Relaxed structures: Mo2Re2ZnAl

Biaxial strain was applied to Mo2Re2ZnAl in the (100) plane. Positive strain is tensile. Indices refer to the conventional cell of the ordered crystal (Cm). The atoms and the rest of the lattice relaxed, so that the only stress is the imposed one.

Mo2Re2ZnAl (Cm), +1.2% biaxial strain in the (100) plane, relaxed in PBEsol (VASP):
{"group": "Cm", "cell": {"a": 9.361, "b": 3.163, "c": 6.349, "beta": 109.85}, "sites": [["Al", "2a", 0, 0, 0.9965], ["Mo", "2a", 0.1769, 0.5, 0.3383], ["Mo", "2a", 0.3256, 0, 0.1612], ["Re", "2a", 0.1712, 0.5, 0.8351], ["Re", "2a", 0.3268, 0, 0.6675], ["Zn", "2a", 0.4995, 0.5, 0.5012]]}

Mo2Re2ZnAl (Cm), +2.4% biaxial strain in the (100) plane, relaxed in PBEsol (VASP):
{"group": "Cm", "cell": {"a": 9.266, "b": 3.2, "c": 6.425, "beta": 110.33}, "sites": [["Al", "2a", 0.4999, 0.5, 0.9961], ["Mo", "2a", 0.1766, 0.5, 0.3381], ["Mo", "2a", 0.3259, 0, 0.1613], ["Re", "2a", 0.1712, 0.5, 0.8351], ["Re", "2a", 0.3267, 0, 0.6676], ["Zn", "2a", 0.4996, 0.5, 0.5018]]}

Mo2Re2ZnAl (Cm), +3.6% biaxial strain in the (100) plane, relaxed in PBEsol (VASP):
{"group": "Cm", "cell": {"a": 9.179, "b": 3.238, "c": 6.5, "beta": 110.79}, "sites": [["Al", "2a", 0.4999, 0.5, 0.9956], ["Mo", "2a", 0.1762, 0.5, 0.3381], ["Mo", "2a", 0.3263, 0, 0.1614], ["Re", "2a", 0.1712, 0.5, 0.835], ["Re", "2a", 0.3267, 0, 0.6676], ["Zn", "2a", 0.4997, 0.5, 0.5023]]}

Mo2Re2ZnAl (Cm), +3.6% biaxial strain in the (100) plane, other dimensions held, relaxed in PBEsol (VASP):
{"group": "Cm", "cell": {"a": 9.503, "b": 3.238, "c": 6.5, "beta": 110.01}, "sites": [["Al", "2a", 0.0002, 0, 0.9948], ["Mo", "2a", 0.179, 0.5, 0.3396], ["Mo", "2a", 0.3236, 0, 0.1597], ["Re", "2a", 0.1739, 0.5, 0.8366], ["Re", "2a", 0.3241, 0, 0.6664], ["Zn", "2a", 0.4993, 0.5, 0.5028]]}
